Relaxed structures: AgGaSSe

Biaxial strain was applied to AgGaSSe in the (010) plane. Positive strain is tensile. Indices refer to the conventional cell of the ordered crystal (Pm). The atoms and the rest of the lattice relaxed, so that the only stress is the imposed one.

AgGaSSe (Pm), -0.75% biaxial strain in the (010) plane, relaxed in PBE+D3(BJ) (GPAW) (doubtful):
{"group": "Pm", "cell": {"a": 3.814, "b": 3.812, "c": 10.329, "beta": 90.18}, "sites": [["Ag", "1b", 0.2562, 0.5, 0.37], ["Ag", "1b", 0.2631, 0.5, 0.8812], ["Ga", "1a", 0.6832, 0, 0.1321], ["Ga", "1a", 0.7467, 0, 0.615], ["S", "1a", 0.7649, 0, 0.3685], ["S", "1b", 0.2677, 0.5, 0.1274], ["Se", "1a", 0.7666, 0, 0.8818], ["Se", "1b", 0.2518, 0.5, 0.624]]}

AgGaSSe (Pm), -1.5% biaxial strain in the (010) plane, relaxed in PBE+D3(BJ) (GPAW) (doubtful):
{"group": "Pm", "cell": {"a": 3.785, "b": 3.84, "c": 10.251, "beta": 90.18}, "sites": [["Ag", "1b", 0.7363, 0.5, 0.119], ["Ag", "1b", 0.7438, 0.5, 0.6301], ["Ga", "1a", 0.2549, 0, 0.3844], ["Ga", "1a", 0.3157, 0, 0.8679], ["S", "1a", 0.2344, 0, 0.6307], ["S", "1b", 0.7335, 0.5, 0.8728], ["Se", "1a", 0.2325, 0, 0.1191], ["Se", "1b", 0.7488, 0.5, 0.376]]}

AgGaSSe (Pm), -2.25% biaxial strain in the (010) plane, relaxed in PBE+D3(BJ) (GPAW) (doubtful):
{"group": "Pm", "cell": {"a": 3.756, "b": 3.867, "c": 10.173, "beta": 90.18}, "sites": [["Ag", "1b", 0.7353, 0.5, 0.1191], ["Ag", "1b", 0.7437, 0.5, 0.6301], ["Ga", "1a", 0.2567, 0, 0.384], ["Ga", "1a", 0.3155, 0, 0.8679], ["S", "1a", 0.2333, 0, 0.6303], ["S", "1b", 0.7348, 0.5, 0.873], ["Se", "1a", 0.2313, 0, 0.1196], ["Se", "1b", 0.7494, 0.5, 0.376]]}

AgGaSSe (Pm), -2.25% biaxial strain in the (010) plane, other dimensions held, relaxed in PBE+D3(BJ) (GPAW) (doubtful):
{"group": "Pm", "cell": {"a": 3.756, "b": 3.786, "c": 10.173, "beta": 90.18}, "sites": [["Ag", "1b", 0.7391, 0.5, 0.119], ["Ag", "1b", 0.7447, 0.5, 0.63], ["Ga", "1a", 0.2529, 0, 0.3839], ["Ga", "1a", 0.3002, 0, 0.8682], ["S", "1a", 0.2383, 0, 0.6289], ["S", "1b", 0.7398, 0.5, 0.873], ["Se", "1a", 0.2363, 0, 0.1212], ["Se", "1b", 0.7487, 0.5, 0.3759]]}
